Relaxed structures from a DFT study of N on O's site in TiO2 (I41/amd)

They can include metastable forms and reference structures, such as a clean host or a free molecule. Learned potentials proposed many of the starting structures, and made any amorphous part.

A periodic cell (NO47Ti24, charge -1), relaxed in HSE06:
72
Lattice="0 0 9.58 -7.5551 7.5551 0 -9.4438 -1.8888 4.79" pbc="T T T"
Ti -3.775 2.832 1.2
Ti -7.565 6.664 1.186
O -5.666 2.829 1.617
O -9.461 6.582 1.622
O -7.553 2.847 3.17
O -3.782 2.827 3.175
O -11.341 6.619 3.177
O -7.554 6.606 3.185
Ti -5.677 -0.941 3.588
Ti -9.444 2.838 3.604
Ti -5.668 2.834 3.591
Ti -9.44 6.615 3.59
O -5.673 0.945 4.011
O -9.431 0.974 3.988
O -1.889 0.952 3.999
O -13.224 4.72 4.01
O -9.446 4.74 3.998
O -5.658 4.718 4.011
O -9.458 2.871 5.55
N -9.457 -0.945 5.577
O -5.681 -0.943 5.571
O -13.226 2.835 5.566
O -5.661 2.834 5.567
O -9.453 6.62 5.563
Ti -9.438 0.885 5.972
Ti -5.662 0.947 5.994
Ti -1.859 0.944 5.991
Ti -13.231 4.723 5.99
Ti -9.444 4.711 5.978
Ti -5.671 4.727 5.986
O -11.346 0.978 6.416
O -7.545 0.977 6.41
O -3.779 0.95 6.409
O -15.102 4.698 6.413
O -11.338 4.737 6.409
O -7.555 4.723 6.398
O -9.442 0.942 7.976
O -5.657 0.924 7.965
O -1.889 0.941 7.956
O -13.217 4.721 7.965
O -9.444 4.7 7.962
O -5.662 4.704 7.96
Ti -11.323 0.941 8.374
Ti -7.56 0.936 8.379
Ti -3.768 0.94 8.379
Ti -15.118 4.725 8.378
Ti -11.331 4.721 8.38
Ti -7.557 4.71 8.391
O -7.55 -0.953 8.788
O -11.335 2.835 8.8
O -7.543 2.812 8.788
O -3.772 2.83 8.801
O -11.321 6.608 8.802
O -7.55 6.577 8.775
O -7.559 4.687 10.34
O -7.555 0.938 10.355
O -3.772 0.945 10.362
O -11.343 0.951 10.36
O -15.11 4.718 10.359
O -11.349 4.722 10.358
Ti -7.591 -0.939 10.785
Ti -11.331 2.828 10.775
Ti -7.561 2.844 10.77
Ti -11.341 6.607 10.784
O -9.446 -0.941 11.143
O -5.669 -0.942 11.199
O -13.224 2.837 11.198
O -9.45 2.836 11.187
O -7.554 -0.95 12.744
O -11.335 2.839 12.752
Ti -13.223 2.832 13.17
Ti -9.448 -0.952 13.259

A periodic cell (NO47Ti24, charge +5), relaxed in DD-RSH-CAM:
72
Lattice="0 0 9.58 -7.5551 7.5551 0 -9.4438 -1.8888 4.79" pbc="T T T"
N -1.153 0.951 1
Ti -4.018 2.832 1.159
Ti -7.32 6.313 1.199
O -1.687 -0.114 1.265
O -5.728 2.874 1.622
O -3.617 2.859 3.009
O -7.684 6.548 3.034
O -11.159 6.618 3.008
O -7.542 2.763 3.193
Ti -5.68 -0.975 3.621
Ti -5.699 2.831 3.627
Ti -9.453 2.91 3.588
Ti -9.428 6.643 3.771
O -5.566 0.932 3.994
O -13.142 4.716 4.032
O -5.638 4.705 4.008
O -1.857 0.965 4.099
O -9.426 4.714 4.061
O -9.369 0.818 4.167
O -5.638 -0.956 5.534
O -5.653 2.825 5.542
O -13.135 2.808 5.574
O -9.461 2.888 5.61
O -9.438 6.625 5.616
Ti -5.603 0.917 5.936
Ti -9.243 1.192 5.999
Ti -13.102 4.69 5.979
Ti -5.629 4.704 5.997
O -11.152 0.112 6.06
Ti -1.94 0.993 6.054
Ti -9.409 4.779 6.064
O -7.529 0.886 6.383
O -3.787 0.953 6.407
O -15.039 4.685 6.408
O -7.53 4.702 6.434
O -11.293 4.731 6.457
O -9.577 0.992 7.842
O -5.697 0.915 7.933
O -1.891 0.952 7.975
O -13.201 4.731 7.987
O -5.651 4.718 7.971
O -9.398 4.78 7.989
Ti -7.51 4.603 8.344
Ti -7.508 0.885 8.378
Ti -3.819 0.958 8.377
Ti -15.011 4.685 8.394
Ti -11.284 4.757 8.42
Ti -11.341 0.983 8.597
O -7.622 -0.972 8.78
O -7.577 2.793 8.788
O -3.785 2.831 8.793
O -11.318 6.628 8.805
O -11.314 2.878 8.884
O -7.445 6.761 8.977
O -7.567 0.902 10.32
O -4.002 0.963 10.307
O -15.129 4.704 10.328
O -11.354 0.975 10.425
O -7.581 4.628 10.354
O -11.225 4.791 10.397
Ti -7.576 -1.009 10.741
Ti -11.546 6.67 10.738
Ti -7.632 2.706 10.794
Ti -11.348 2.958 10.819
O -5.702 -1 11.177
O -9.436 -0.945 11.208
O -9.437 2.829 11.248
O -13.203 2.89 11.219
O -7.504 -0.951 12.729
O -11.301 2.808 12.783
Ti -9.411 -0.942 13.038
Ti -13.192 2.82 13.184

A periodic cell (NO47Ti24, charge +4, net moment 1 μB), relaxed in DD-RSH-CAM:
72
Lattice="0 0 9.58 -7.5551 7.5551 0 -9.4438 -1.8888 4.79" pbc="T T T"
Ti -3.872 2.857 1.186
Ti -7.695 6.405 1.219
O -5.702 2.826 1.648
O -9.439 6.712 1.591
O -7.493 6.519 3.121
O -11.293 6.615 3.124
O -7.594 2.765 3.182
O -3.79 2.819 3.174
Ti -5.609 -0.955 3.569
Ti -5.705 2.801 3.61
Ti -9.482 2.911 3.56
Ti -9.461 6.657 3.595
O -5.663 0.927 3.999
O -1.824 0.957 4.007
O -13.201 4.722 3.988
O -9.443 4.728 4.016
O -5.677 4.681 4.065
O -9.528 0.81 4.17
O -5.458 -0.958 5.505
O -9.446 6.641 5.543
O -5.784 2.772 5.591
O -13.32 2.861 5.567
O -9.404 2.888 5.587
N -8.312 -0.974 5.776
Ti -5.501 0.879 5.945
Ti -13.048 4.741 5.942
Ti -1.867 0.994 5.983
Ti -9.625 1.189 6.009
Ti -5.658 4.613 6.004
Ti -9.396 4.828 6.004
O -7.772 0.156 6.187
O -15.281 5.461 6.183
O -11.378 0.943 6.399
O -3.763 0.989 6.387
O -11.309 4.689 6.401
O -7.57 4.745 6.45
O -5.829 0.957 7.809
O -13.357 4.685 7.823
O -1.927 0.945 7.945
O -9.391 1.037 7.899
O -5.699 4.738 7.975
O -9.472 4.769 7.971
Ti -11.403 0.967 8.398
Ti -3.763 0.973 8.394
Ti -11.334 4.716 8.401
Ti -7.557 4.669 8.372
Ti -7.595 0.898 8.507
Ti -15.125 4.706 8.538
O -11.374 2.845 8.804
O -3.836 2.839 8.813
O -7.581 2.852 8.837
O -11.419 6.62 8.776
O -7.597 -0.962 8.87
O -7.619 6.712 8.935
O -11.329 0.955 10.337
O -3.81 0.957 10.317
O -11.341 4.731 10.33
O -7.569 0.932 10.365
O -15.102 4.7 10.379
O -7.526 4.691 10.406
Ti -11.364 6.637 10.723
Ti -7.495 -0.988 10.817
Ti -11.366 2.849 10.784
Ti -7.582 2.781 10.822
O -9.439 -0.935 11.229
O -5.646 -0.936 11.174
O -13.246 2.795 11.209
O -9.465 2.854 11.221
O -7.523 -0.965 12.727
O -11.346 2.815 12.753
Ti -9.413 -0.949 13.074
Ti -13.256 2.845 13.178

A periodic cell (NO47Ti24, charge +3, net moment 2 μB), relaxed in DD-RSH-CAM:
72
Lattice="0 0 9.58 -7.5551 7.5551 0 -9.4438 -1.8888 4.79" pbc="T T T"
Ti -3.905 2.848 1.173
Ti -7.501 6.42 1.248
O -5.711 2.835 1.639
O -9.392 6.717 1.605
O -11.301 6.62 3.132
O -7.589 2.782 3.18
O -3.804 2.831 3.182
O -7.53 6.581 3.178
Ti -5.622 -0.973 3.579
Ti -5.716 2.812 3.625
Ti -9.475 2.921 3.55
Ti -9.417 6.654 3.555
O -5.644 0.922 4
O -1.829 0.98 4.006
O -13.218 4.711 4.008
O -9.445 4.749 4.002
O -9.55 0.896 4.112
O -5.675 4.693 4.05
O -5.584 -0.975 5.535
O -13.223 2.82 5.547
O -9.441 6.657 5.543
O -5.766 2.783 5.574
O -9.435 2.926 5.574
N -8.699 -0.743 5.827
Ti -5.447 0.893 5.927
Ti -1.835 0.984 5.952
Ti -9.726 1.228 5.986
Ti -13.192 4.698 5.985
Ti -5.682 4.673 6.003
Ti -9.455 4.849 6.007
O -7.873 0.112 6.116
O -11.426 0.951 6.4
O -3.737 0.967 6.387
O -15.073 4.645 6.434
O -11.318 4.721 6.424
O -7.568 4.752 6.443
O -5.884 0.944 7.75
O -9.397 1.061 7.859
O -1.909 0.962 7.95
O -13.21 4.723 7.962
O -5.693 4.75 7.97
O -9.438 4.8 7.967
Ti -11.428 0.984 8.42
Ti -3.722 0.956 8.404
Ti -15.077 4.678 8.398
Ti -11.339 4.745 8.387
Ti -7.568 4.7 8.365
Ti -7.612 0.911 8.519
O -7.58 -0.973 8.836
O -3.865 2.822 8.794
O -11.344 2.852 8.812
O -7.579 2.861 8.832
O -11.369 6.641 8.791
O -7.566 6.755 8.955
O -11.338 0.962 10.339
O -3.799 0.958 10.322
O -7.569 0.934 10.352
O -15.093 4.692 10.376
O -11.304 4.745 10.353
O -7.57 4.697 10.388
Ti -7.455 -1.046 10.778
Ti -7.591 2.797 10.8
Ti -11.372 2.876 10.779
Ti -11.286 6.627 10.763
O -5.638 -0.955 11.179
O -9.432 -0.933 11.212
O -13.241 2.806 11.201
O -9.46 2.844 11.215
O -7.528 -0.938 12.726
O -11.349 2.838 12.741
Ti -9.405 -0.91 13.053
Ti -13.245 2.843 13.165

A periodic cell (NO47Ti24, charge +2, net moment 1 μB), relaxed in DD-RSH-CAM:
72
Lattice="0 0 9.58 -7.5551 7.5551 0 -9.4438 -1.8888 4.79" pbc="T T T"
Ti -3.801 2.844 1.208
Ti -7.545 6.362 1.214
O -5.681 2.806 1.648
O -9.405 6.694 1.584
O -11.319 6.651 3.14
O -7.602 2.755 3.197
O -3.81 2.825 3.19
O -7.551 6.608 3.152
Ti -9.457 3.127 3.547
Ti -9.437 6.757 3.541
Ti -5.642 -0.953 3.581
Ti -5.695 2.815 3.609
O -9.438 4.832 3.932
O -5.695 0.927 4.028
O -1.887 0.998 4
O -13.176 4.721 4.015
O -5.694 4.704 4.008
O -9.428 0.437 4.353
N -9.454 -0.505 5.318
O -9.454 2.919 5.455
O -9.469 6.638 5.525
O -5.697 -0.942 5.554
O -13.265 2.835 5.561
O -5.667 2.828 5.562
Ti -5.669 0.932 5.986
Ti -1.939 0.987 5.975
Ti -13.232 4.726 5.972
Ti -5.636 4.697 5.981
Ti -9.471 4.827 6.021
Ti -9.463 1.225 6.256
O -3.793 0.964 6.398
O -15.138 4.745 6.381
O -7.553 4.725 6.428
O -11.337 4.752 6.407
O -7.554 1.013 6.484
O -11.352 1.055 6.481
O -1.881 0.877 7.898
O -13.235 4.712 7.932
O -9.45 4.695 7.926
O -5.643 0.924 7.977
O -5.661 4.688 7.954
O -9.45 1.041 8.077
Ti -7.528 4.6 8.333
Ti -7.489 0.895 8.406
Ti -11.419 1.012 8.426
Ti -3.766 0.959 8.386
Ti -15.113 4.691 8.366
Ti -11.365 4.75 8.383
O -7.536 -0.963 8.787
O -7.517 2.803 8.844
O -3.741 2.834 8.815
O -11.378 2.866 8.835
O -11.326 6.617 8.803
O -7.551 6.502 8.857
O -3.756 0.964 10.342
O -15.08 4.692 10.322
O -7.554 0.899 10.378
O -11.354 0.965 10.379
O -7.564 4.639 10.421
O -11.312 4.744 10.356
Ti -7.487 -1.007 10.743
Ti -7.559 2.706 10.819
Ti -11.335 2.865 10.788
Ti -11.314 6.628 10.759
O -9.437 -1.021 11.106
O -5.642 -0.937 11.184
O -13.212 2.85 11.222
O -9.448 2.854 11.195
O -7.543 -1.058 12.691
O -11.303 2.812 12.767
Ti -9.42 -1.239 12.95
Ti -13.211 2.83 13.182

A periodic cell (NO47Ti24, charge +1), relaxed in DD-RSH-CAM:
72
Lattice="0 0 9.58 -7.5551 7.5551 0 -9.4438 -1.8888 4.79" pbc="T T T"
Ti -3.826 2.853 1.202
Ti -7.361 6.496 1.167
O -1.426 -0.083 1.322
O -5.686 2.859 1.635
O -11.048 6.597 2.929
O -7.54 6.467 3.14
O -7.556 2.779 3.178
O -3.797 2.822 3.178
Ti -5.773 -0.964 3.608
Ti -9.422 2.819 3.628
Ti -5.671 2.815 3.604
Ti -9.33 6.666 3.707
O -5.628 0.909 4.003
O -13.144 4.73 4.005
O -9.401 4.681 4.036
O -5.631 4.699 4.034
O -9.366 0.862 4.1
O -1.853 0.973 4.056
O -5.651 -0.957 5.537
O -9.434 6.615 5.542
N -9.888 -1.073 5.642
O -13.245 2.845 5.552
O -9.488 2.815 5.584
O -5.697 2.803 5.564
Ti -9.541 0.905 6.025
Ti -5.705 0.923 5.987
Ti -1.936 1.001 5.999
Ti -13.139 4.714 5.988
Ti -9.424 4.664 5.976
Ti -5.651 4.696 5.996
O -7.592 0.848 6.416
O -11.383 1 6.444
O -3.794 0.952 6.41
O -11.303 4.736 6.418
O -7.548 4.69 6.409
O -15.026 4.791 6.43
O -5.689 0.922 7.938
O -5.651 4.681 7.947
O -9.475 0.945 7.979
O -1.915 0.931 7.957
O -13.186 4.7 7.974
O -9.425 4.714 7.957
Ti -7.589 0.92 8.361
Ti -11.363 0.985 8.405
Ti -3.821 0.962 8.375
Ti -15.06 4.695 8.413
Ti -11.294 4.737 8.406
Ti -7.549 4.68 8.364
O -7.594 -0.976 8.823
O -11.318 2.845 8.838
O -7.544 2.786 8.808
O -3.773 2.841 8.807
O -11.342 6.628 8.789
O -7.443 6.556 8.782
O -3.894 0.972 10.331
O -7.621 4.668 10.341
O -7.582 0.907 10.359
O -11.357 0.962 10.379
O -15.124 4.703 10.354
O -11.264 4.758 10.353
Ti -11.535 6.665 10.735
Ti -7.673 -0.958 10.77
Ti -7.576 2.779 10.783
Ti -11.307 2.864 10.801
O -9.47 -0.958 11.21
O -5.7 -0.957 11.203
O -9.439 2.814 11.226
O -13.204 2.865 11.207
O -7.55 -0.979 12.775
O -11.312 2.79 12.761
Ti -9.535 -0.997 13.224
Ti -13.207 2.823 13.161

A periodic cell (NO47Ti24, net moment 1 μB), relaxed in DD-RSH-CAM:
72
Lattice="0 0 9.58 -7.5551 7.5551 0 -9.4438 -1.8888 4.79" pbc="T T T"
Ti -3.786 2.832 1.194
Ti -7.558 6.553 1.226
O -5.668 2.827 1.624
O -9.443 6.639 1.621
O -7.552 2.835 3.154
O -3.773 2.832 3.159
O -7.553 6.539 3.187
O -11.331 6.61 3.156
Ti -5.663 -0.948 3.587
Ti -9.444 2.838 3.586
Ti -5.664 2.829 3.589
Ti -9.441 6.611 3.594
O -5.659 0.94 4.015
O -1.869 0.95 4.015
O -9.441 0.957 4.024
O -13.22 4.717 4.015
O -9.456 4.734 4.006
O -5.647 4.709 4.02
O -9.45 2.881 5.545
O -5.665 -0.943 5.554
O -13.226 2.836 5.558
O -5.681 2.828 5.559
O -9.455 6.625 5.553
N -9.451 -0.941 5.66
Ti -5.663 0.938 5.984
Ti -9.446 1.008 6.014
Ti -1.878 0.954 5.981
Ti -13.221 4.726 5.983
Ti -9.448 4.741 5.982
Ti -5.668 4.717 5.983
O -11.333 0.934 6.413
O -7.566 0.923 6.41
O -3.78 0.95 6.415
O -15.118 4.738 6.411
O -11.341 4.737 6.415
O -7.559 4.733 6.407
O -5.663 0.939 7.946
O -13.222 4.714 7.947
O -9.442 4.711 7.946
O -5.663 4.711 7.946
O -1.877 0.942 7.955
O -9.443 1.009 7.977
Ti -11.331 0.945 8.388
Ti -7.556 0.939 8.384
Ti -3.779 0.944 8.376
Ti -15.111 4.715 8.388
Ti -11.332 4.723 8.38
Ti -7.553 4.71 8.375
O -7.568 -0.957 8.804
O -11.346 2.839 8.81
O -7.536 2.815 8.794
O -3.772 2.831 8.807
O -11.333 6.61 8.805
O -7.551 6.589 8.814
O -7.555 0.934 10.343
O -3.79 0.948 10.345
O -11.344 0.951 10.348
O -15.11 4.72 10.346
O -11.328 4.731 10.349
O -7.565 4.68 10.335
Ti -7.571 -0.95 10.773
Ti -11.337 2.84 10.774
Ti -7.56 2.817 10.769
Ti -11.344 6.618 10.772
O -9.448 -0.941 11.175
O -5.673 -0.945 11.206
O -13.226 2.837 11.202
O -9.449 2.828 11.198
O -7.562 -0.951 12.744
O -11.332 2.834 12.738
Ti -9.445 -0.949 13.177
Ti -13.221 2.83 13.166

A periodic cell (NO47Ti24, charge -1), relaxed in DD-RSH-CAM:
72
Lattice="0 0 9.58 -7.5551 7.5551 0 -9.4438 -1.8888 4.79" pbc="T T T"
Ti -3.776 2.832 1.201
Ti -7.565 6.662 1.188
O -5.667 2.829 1.627
O -9.462 6.584 1.633
O -7.553 2.847 3.158
O -3.783 2.828 3.166
O -11.34 6.619 3.167
O -7.554 6.608 3.178
Ti -5.677 -0.942 3.588
Ti -9.444 2.838 3.604
Ti -5.668 2.833 3.591
Ti -9.439 6.615 3.59
O -5.672 0.944 4.02
O -9.434 0.976 3.999
O -1.89 0.952 4.009
O -13.224 4.719 4.02
O -9.446 4.741 4.008
O -5.661 4.717 4.02
O -9.455 2.875 5.54
N -9.454 -0.944 5.569
O -5.678 -0.943 5.561
O -13.225 2.835 5.556
O -5.661 2.834 5.558
O -9.451 6.621 5.553
Ti -9.439 0.889 5.974
Ti -5.664 0.946 5.994
Ti -1.858 0.946 5.99
Ti -13.231 4.723 5.99
Ti -9.444 4.714 5.978
Ti -5.672 4.726 5.986
O -3.78 0.95 6.418
O -11.349 0.976 6.428
O -7.544 0.974 6.422
O -15.1 4.697 6.424
O -11.338 4.734 6.419
O -7.555 4.722 6.407
O -1.891 0.942 7.945
O -5.661 4.706 7.95
O -9.443 0.941 7.969
O -5.657 0.927 7.955
O -13.216 4.721 7.956
O -9.444 4.702 7.951
Ti -11.323 0.941 8.376
Ti -7.561 0.936 8.38
Ti -3.767 0.94 8.379
Ti -15.118 4.724 8.379
Ti -11.33 4.721 8.381
Ti -7.557 4.711 8.391
O -7.551 -0.954 8.797
O -11.334 2.835 8.81
O -7.546 2.812 8.797
O -3.774 2.831 8.811
O -11.324 6.608 8.811
O -7.552 6.575 8.787
O -7.556 0.937 10.346
O -15.11 4.717 10.349
O -11.347 4.722 10.349
O -7.559 4.684 10.331
O -3.774 0.946 10.352
O -11.341 0.953 10.351
Ti -7.592 -0.94 10.783
Ti -11.331 2.829 10.775
Ti -7.562 2.842 10.769
Ti -11.34 6.607 10.783
O -9.446 -0.941 11.146
O -5.668 -0.944 11.208
O -13.224 2.836 11.207
O -9.451 2.835 11.197
O -7.551 -0.949 12.731
O -11.335 2.84 12.742
Ti -13.222 2.832 13.17
Ti -9.447 -0.951 13.251

A periodic cell (NO47Ti24, charge +4, atomic moments summing to 0.8 μB), relaxed in r2SCAN:
72
Lattice="0 0 9.58 -7.5551 7.5551 0 -9.4438 -1.8888 4.79" pbc="T T T"
N -1.149 0.977 0.991
Ti -3.926 2.823 1.157
Ti -7.397 6.385 1.213
O -1.718 -0.17 1.381
O -5.688 2.935 1.589
O -3.659 2.864 3.065
O -7.608 6.53 3.121
O -11.185 6.593 3.054
O -7.518 2.76 3.206
Ti -5.652 -0.973 3.589
Ti -5.641 2.836 3.604
Ti -9.429 2.852 3.591
Ti -9.406 6.643 3.733
O -5.555 0.932 3.948
O -13.151 4.715 4.005
O -9.4 4.698 4.034
O -5.62 4.713 3.992
O -9.387 0.853 4.122
O -1.848 0.962 4.057
O -5.623 -0.964 5.54
O -13.074 2.802 5.59
O -5.664 2.821 5.562
O -9.498 2.852 5.644
O -9.422 6.623 5.609
Ti -5.648 0.913 5.919
Ti -1.947 0.991 6.031
Ti -9.325 1.119 6.015
Ti -13.127 4.697 5.981
Ti -5.626 4.703 5.995
Ti -9.406 4.763 6.04
O -11.216 0.23 6.165
O -7.567 0.793 6.349
O -3.799 0.934 6.36
O -15.066 4.734 6.367
O -7.525 4.687 6.418
O -11.29 4.751 6.422
O -9.517 1.03 7.935
O -5.72 0.954 7.915
O -1.92 0.961 7.968
O -13.21 4.744 7.987
O -5.649 4.746 7.993
O -9.403 4.801 7.997
Ti -3.848 0.958 8.349
Ti -7.558 0.903 8.379
Ti -15.06 4.705 8.387
Ti -7.521 4.671 8.368
Ti -11.293 4.763 8.397
Ti -11.331 0.969 8.557
O -7.638 -0.957 8.772
O -7.562 2.83 8.795
O -3.782 2.836 8.755
O -11.327 2.879 8.831
O -11.332 6.637 8.766
O -7.477 6.724 8.923
O -7.506 0.905 10.349
O -4.035 0.961 10.311
O -11.359 0.977 10.421
O -15.153 4.705 10.351
O -7.647 4.67 10.412
O -11.131 4.792 10.403
Ti -11.462 6.675 10.74
Ti -7.565 -1 10.768
Ti -7.589 2.725 10.799
Ti -11.324 2.95 10.799
O -5.669 -1.045 11.149
O -9.448 -0.927 11.197
O -9.425 2.771 11.225
O -13.19 2.907 11.183
O -7.515 -0.942 12.752
O -11.292 2.809 12.785
Ti -9.466 -0.938 13.063
Ti -13.184 2.828 13.171
